Relaxed structures: Cd3HgZn3Te7

In Cd3HgZn3Te7, one Zn atom in 9 (site 1 of 3) was replaced by Mg, Al or V. All runs used one cell of 42 atoms, in which the atoms and the lattice relaxed.

Cd3HgZn3Te7 (R3m), relaxed in r2SCAN:
{"group": "R3m", "cell": {"a": 4.497, "c": 77.596}, "sites": [["Cd", "3a", 0, 0, 0.0007], ["Cd", "3a", 0, 0, 0.1452], ["Cd", "3a", 0, 0, 0.4285], ["Hg", "3a", 0, 0, 0.2842], ["Te", "3a", 0, 0, 0.0372], ["Te", "3a", 0, 0, 0.1817], ["Te", "3a", 0, 0, 0.3205], ["Te", "3a", 0, 0, 0.4648], ["Te", "3a", 0, 0, 0.6038], ["Te", "3a", 0, 0, 0.7483], ["Te", "3a", 0, 0, 0.8928], ["Zn", "3a", 0, 0, 0.5697], ["Zn", "3a", 0, 0, 0.7142], ["Zn", "3a", 0, 0, 0.8587]]}

Cd3HgZn3Te7 (R3m), relaxed in PBEsol:
{"group": "R3m", "cell": {"a": 4.457, "c": 76.814}, "sites": [["Cd", "3a", 0, 0, 0.0007], ["Cd", "3a", 0, 0, 0.1451], ["Cd", "3a", 0, 0, 0.4285], ["Hg", "3a", 0, 0, 0.2841], ["Te", "3a", 0, 0, 0.0372], ["Te", "3a", 0, 0, 0.1816], ["Te", "3a", 0, 0, 0.3205], ["Te", "3a", 0, 0, 0.4648], ["Te", "3a", 0, 0, 0.6038], ["Te", "3a", 0, 0, 0.7483], ["Te", "3a", 0, 0, 0.8928], ["Zn", "3a", 0, 0, 0.5696], ["Zn", "3a", 0, 0, 0.7141], ["Zn", "3a", 0, 0, 0.8585]]}

Mg substituting for Zn (site 1 of 3) in Cd3HgZn3Te7 (R3m), 1 in 9, relaxed in r2SCAN:
42
Lattice="0 7.8141 0.0001 -6.7668 -3.9071 -0.0001 0 -2.6044 25.9012" pbc="T T T"
Te -4.494 -2.595 1.024
Te -2.255 1.284 1.024
Te -0.016 5.219 1.024
Hg -4.507 -2.602 3.845
Hg -2.256 1.299 3.845
Hg -0.004 5.212 3.845
Te -2.256 -1.301 4.905
Te -4.511 2.605 4.894
Te 0 2.605 4.894
Zn -2.256 -1.302 7.546
Zn -4.512 2.605 7.537
Zn 0 2.605 7.537
Te -6.766 -3.906 8.326
Te -4.512 0.001 8.326
Te -2.256 3.906 8.323
Zn -4.512 0 10.98
Zn 0.001 0 10.98
Zn -2.256 3.906 10.977
Te -4.51 -2.605 11.773
Te -2.256 1.303 11.773
Te -0.002 5.209 11.773
Cd -4.506 -2.608 14.604
Cd -2.256 1.307 14.604
Cd -0.005 5.207 14.604
Te -6.76 -1.306 15.654
Te -2.256 -1.295 15.654
Te -4.518 2.601 15.654
Cd -6.748 -1.313 18.477
Cd -2.255 -1.282 18.477
Cd -4.529 2.594 18.477
Te -2.255 3.907 19.455
Te -4.511 0 19.556
Te 0 0 19.556
Zn -4.511 0 22.211
Zn 0 0 22.211
Mg -2.255 3.907 22.226
Te -4.602 -2.552 23.048
Te -2.255 1.198 23.048
Te -6.676 1.355 23.048
Cd -4.533 -2.591 25.881
Cd -6.744 1.316 25.881
Cd -2.255 1.277 25.88

Mg substituting for Zn (site 1 of 3) in Cd3HgZn3Te7 (R3m), 1 in 9, relaxed in PBEsol:
42
Lattice="-0.0001 7.7473 0.0002 -6.7084 -3.8736 -0.0001 0 -2.5818 25.6426" pbc="T T T"
Te -4.454 -2.572 1.012
Te -2.236 1.272 1.012
Te -0.017 5.175 1.012
Hg -4.468 -2.579 3.806
Hg -2.236 1.288 3.806
Hg -0.004 5.168 3.806
Te -4.473 2.584 4.842
Te 0 2.584 4.842
Te -2.236 -1.289 4.855
Zn -2.236 -1.29 7.476
Zn -4.473 2.582 7.466
Zn 0 2.582 7.466
Te -6.708 -3.873 8.243
Te -4.474 0.001 8.243
Te -2.237 3.873 8.24
Zn -4.474 0 10.879
Zn 0.001 0 10.879
Zn -2.237 3.872 10.875
Te -4.471 -2.583 11.657
Te -2.237 1.292 11.657
Te -0.002 5.164 11.657
Cd -4.467 -2.586 14.46
Cd -2.236 1.296 14.46
Cd -0.005 5.161 14.46
Te -6.701 -1.296 15.495
Te -2.236 -1.284 15.495
Te -4.479 2.578 15.495
Cd -6.69 -1.302 18.288
Cd -2.236 -1.27 18.289
Cd -4.491 2.572 18.288
Te -2.236 3.874 19.25
Te -4.472 0 19.353
Te 0 0 19.353
Zn -4.472 0.001 21.987
Zn 0 0.001 21.987
Mg -2.236 3.874 22.011
Te -4.573 -2.523 22.819
Te -2.236 1.176 22.819
Te -6.607 1.35 22.82
Cd -4.494 -2.568 25.623
Cd -6.685 1.305 25.623
Cd -2.236 1.266 25.623

Al substituting for Zn (site 1 of 3) in Cd3HgZn3Te7 (R3m), 1 in 9, relaxed in r2SCAN:
42
Lattice="0 7.8004 0.003 -6.808 -3.9002 -0.0015 -0.0001 -2.5902 25.8353" pbc="T T T"
Cd -4.535 0.006 -0.001
Cd -0.003 0.006 -0.001
Cd -2.269 3.924 0.005
Te -4.544 -2.601 1.007
Te -6.802 1.299 1.009
Te -2.269 1.306 1.001
Hg -4.541 -2.576 3.871
Hg -6.805 1.324 3.873
Hg -2.269 1.323 3.869
Te -2.269 -1.29 4.883
Te -4.536 2.609 4.888
Te -0.003 2.609 4.888
Zn -2.269 -1.29 7.539
Zn -4.537 2.608 7.543
Zn -0.002 2.608 7.543
Te -6.806 -3.899 8.297
Te -4.54 0.001 8.299
Te -2.269 3.902 8.301
Zn -4.539 -0.002 10.951
Zn 0 -0.002 10.951
Zn -2.269 3.898 10.955
Te -4.539 -2.607 11.736
Te -2.269 1.29 11.738
Te 0.001 5.193 11.739
Cd -4.544 -2.598 14.549
Cd -6.803 1.302 14.55
Cd -2.269 1.287 14.552
Te -2.269 -1.322 15.627
Te -4.532 2.591 15.618
Te -0.007 2.591 15.618
Cd -6.789 -1.312 18.419
Cd -2.269 -1.284 18.43
Cd -4.558 2.588 18.42
Te -4.539 -0.009 19.491
Te 0 -0.009 19.491
Te -2.269 3.884 19.519
Zn -4.531 0.034 22.123
Zn -0.008 0.034 22.123
Al -2.269 3.935 22.185
Te -4.574 -2.587 22.948
Te -6.773 1.314 22.95
Te -2.269 1.305 22.952

Al substituting for Zn (site 1 of 3) in Cd3HgZn3Te7 (R3m), 1 in 9, relaxed in PBEsol:
42
Lattice="0 7.7384 0.0034 -6.7455 -3.8692 -0.0017 -0.0001 -2.5682 25.5592" pbc="T T T"
Cd -4.492 0.007 0
Cd -0.005 0.007 0
Cd -2.249 3.893 0.007
Te -4.503 -2.578 0.998
Te -6.74 1.291 1
Te -2.249 1.298 0.994
Hg -4.499 -2.56 3.829
Hg -6.744 1.31 3.831
Hg -2.248 1.309 3.828
Te -2.249 -1.28 4.83
Te -4.495 2.588 4.835
Te -0.002 2.588 4.835
Zn -2.248 -1.28 7.47
Zn -4.495 2.587 7.474
Zn -0.002 2.587 7.474
Te -6.744 -3.868 8.205
Te -4.498 0.002 8.206
Te -2.248 3.871 8.21
Zn -4.497 0 10.844
Zn 0 0 10.844
Zn -2.248 3.869 10.848
Te -4.498 -2.585 11.606
Te -2.248 1.281 11.61
Te 0.001 5.154 11.61
Cd -4.502 -2.576 14.392
Cd -6.74 1.293 14.394
Cd -2.249 1.277 14.396
Te -4.49 2.573 15.445
Te -0.007 2.573 15.445
Te -2.249 -1.31 15.452
Cd -6.726 -1.3 18.218
Cd -2.249 -1.272 18.227
Cd -4.517 2.569 18.219
Te -4.497 -0.007 19.275
Te 0 -0.007 19.275
Te -2.249 3.855 19.292
Zn -4.489 0.031 21.886
Zn -0.008 0.031 21.886
Al -2.249 3.904 21.95
Te -4.539 -2.557 22.709
Te -6.704 1.312 22.71
Te -2.249 1.285 22.713

V substituting for Zn (site 1 of 3) in Cd3HgZn3Te7 (R3m), 1 in 9, spin-polarized, relaxed in r2SCAN:
42
Lattice="0.021 7.7971 -0.0033 -6.7947 -3.9167 0.0027 -0.011 -2.6099 25.8083" pbc="T T T"
Te -4.507 -2.6 1.017
Te -2.262 1.28 0.978
Te 0.001 5.198 0.982
Hg -4.515 -2.603 3.839
Hg -6.775 1.281 3.804
Hg -2.255 1.297 3.798
Te -2.256 -1.302 4.872
Te -4.517 2.58 4.862
Te 0.002 2.596 4.861
Zn -2.265 -1.309 7.513
Zn -4.519 2.579 7.505
Zn 0.001 2.595 7.504
Te -4.53 -0.021 8.292
Te -0.004 -0.007 8.293
Te -2.259 3.885 8.291
Zn -4.531 -0.022 10.946
Zn -0.007 -0.008 10.946
Zn -2.26 3.882 10.945
Te -4.542 -2.622 11.743
Te -2.269 1.28 11.74
Te 0.002 5.186 11.734
Cd -4.543 -2.621 14.574
Cd -2.268 1.282 14.571
Cd 0.005 5.187 14.564
Te -2.281 -1.325 15.619
Te -4.532 2.571 15.617
Te -0.013 2.586 15.62
Cd -2.282 -1.345 18.441
Cd -4.527 2.576 18.441
Cd -0.031 2.596 18.444
Te -4.545 -0.036 19.465
Te -0.028 -0.019 19.464
Te -2.289 3.864 19.528
Zn -4.477 -0.049 22.104
Zn -0.017 0.04 22.104
V -2.162 3.955 22.253
Te -4.593 -2.615 22.909
Te -2.279 1.248 22.906
Te -6.613 1.362 22.949
Cd -4.549 -2.618 25.743
Cd -2.264 1.269 25.739
Cd -6.747 1.289 25.782
